Relaxed structures: TaWS4

One point defect at a time was put into TaWS4: Ta vacancy; Ta-on-W antisite. The perfect cell has 24 atoms. Its lattice was held, and the atoms relaxed.

TaWS4 (R3m), relaxed in LDA (SIESTA):
{"group": "R3m", "cell": {"a": 3.204, "c": 35.043}, "sites": [["S", "3a", 0, 0, 0.1219], ["S", "3a", 0, 0, 0.2119], ["S", "3a", 0, 0, 0.6232], ["S", "3a", 0, 0, 0.7111], ["Ta", "3a", 0, 0, 0.5001], ["W", "3a", 0, 0, 0.0005]]}

A neutral Ta vacancy in TaWS4 (R3m), 24-atom cell, relaxed in r2SCAN+D3(BJ) (our DFT code):
{"group": "R3m", "cell": {"a": 6.492, "c": 36.589}, "sites": [["S", "3a", 0, 0, 0.2916], ["S", "3a", 0, 0, 0.375], ["S", "3a", 0, 0, 0.7912], ["S", "3a", 0, 0, 0.8748], ["S", "9b", 0.0004, 0.5002, 0.8748], ["S", "9b", 0.0039, 0.502, 0.376], ["S", "9b", 0.0105, 0.5053, 0.2895], ["S", "9b", 0.1669, 0.3337, 0.1244], ["Ta", "9b", 0.1736, 0.3473, 0.3333], ["W", "3a", 0, 0, 0.4997], ["W", "9b", 0, 0.5, 0.4996]]}

A neutral Ta vacancy in TaWS4 (R3m), 24-atom cell, relaxed in rVV10 (our DFT code):
{"group": "R3m", "cell": {"a": 6.582, "c": 36.772}, "sites": [["S", "3a", 0, 0, 0.2913], ["S", "3a", 0, 0, 0.3755], ["S", "3a", 0, 0, 0.7907], ["S", "3a", 0, 0, 0.8752], ["S", "9b", 0.0005, 0.5002, 0.8752], ["S", "9b", 0.0033, 0.5016, 0.3763], ["S", "9b", 0.0097, 0.5049, 0.2893], ["S", "9b", 0.1669, 0.3337, 0.1239], ["Ta", "9b", 0.1734, 0.3468, 0.3334], ["W", "3a", 0, 0, 0.4997], ["W", "9b", 0, 0.5, 0.4996]]}

A neutral Ta vacancy in TaWS4 (R3m), 24-atom cell, relaxed in LDA (SIESTA):
{"group": "R3m", "cell": {"a": 6.407, "c": 35.043}, "sites": [["S", "3a", 0, 0, 0.29], ["S", "3a", 0, 0, 0.3774], ["S", "3a", 0, 0, 0.7889], ["S", "3a", 0, 0, 0.8768], ["S", "9b", 0.0008, 0.5004, 0.8768], ["S", "9b", 0.0116, 0.5058, 0.2876], ["S", "9b", 0.1671, 0.3341, 0.1223], ["S", "9b", 0.1671, 0.3341, 0.711], ["Ta", "9b", 0.173, 0.346, 0.3337], ["W", "3a", 0, 0, 0.4997], ["W", "9b", 0.0001, 0.5, 0.4995]]}

A neutral Ta-on-W antisite in TaWS4 (R3m), 24-atom cell, relaxed in r2SCAN+D3(BJ) (our DFT code):
{"group": "R3m", "cell": {"a": 6.492, "c": 36.589}, "sites": [["S", "3a", 0, 0, 0.2914], ["S", "3a", 0, 0, 0.3744], ["S", "3a", 0, 0, 0.79], ["S", "3a", 0, 0, 0.8761], ["S", "9b", 0, 0.5, 0.79], ["S", "9b", 0.0001, 0.5, 0.8761], ["S", "9b", 0.0044, 0.5022, 0.2909], ["S", "9b", 0.0046, 0.5023, 0.3749], ["Ta", "3a", 0, 0, 0.4998], ["Ta", "3a", 0, 0, 0.9996], ["Ta", "9b", 0.0002, 0.5001, 0.4997], ["W", "9b", 0.1672, 0.3344, 0.3329]]}

A neutral Ta-on-W antisite in TaWS4 (R3m), 24-atom cell, relaxed in rVV10 (our DFT code):
{"group": "R3m", "cell": {"a": 6.582, "c": 36.772}, "sites": [["S", "3a", 0, 0, 0.2909], ["S", "3a", 0, 0, 0.3749], ["S", "3a", 0, 0, 0.7896], ["S", "3a", 0, 0, 0.8765], ["S", "9b", 0.0001, 0.5, 0.8765], ["S", "9b", 0.0042, 0.5021, 0.2904], ["S", "9b", 0.0043, 0.5022, 0.3754], ["S", "9b", 0.1667, 0.3333, 0.1229], ["Ta", "3a", 0, 0, 0.4998], ["Ta", "3a", 0, 0, 0.9997], ["Ta", "9b", 0.0002, 0.5001, 0.4997], ["W", "9b", 0.1672, 0.3344, 0.333]]}

A neutral Ta-on-W antisite in TaWS4 (R3m), 24-atom cell, relaxed in LDA (SIESTA):
{"group": "R3m", "cell": {"a": 6.407, "c": 35.043}, "sites": [["S", "3a", 0, 0, 0.2891], ["S", "3a", 0, 0, 0.3764], ["S", "3a", 0, 0, 0.7882], ["S", "3a", 0, 0, 0.8782], ["S", "9b", 0.0037, 0.5019, 0.2886], ["S", "9b", 0.0039, 0.502, 0.3769], ["S", "9b", 0.1667, 0.3334, 0.2116], ["S", "9b", 0.1667, 0.3335, 0.1215], ["Ta", "3a", 0, 0, 0.5], ["Ta", "3a", 0, 0, 0.9995], ["Ta", "9b", 0.1668, 0.3335, 0.8333], ["W", "9b", 0.1673, 0.3345, 0.3328]]}
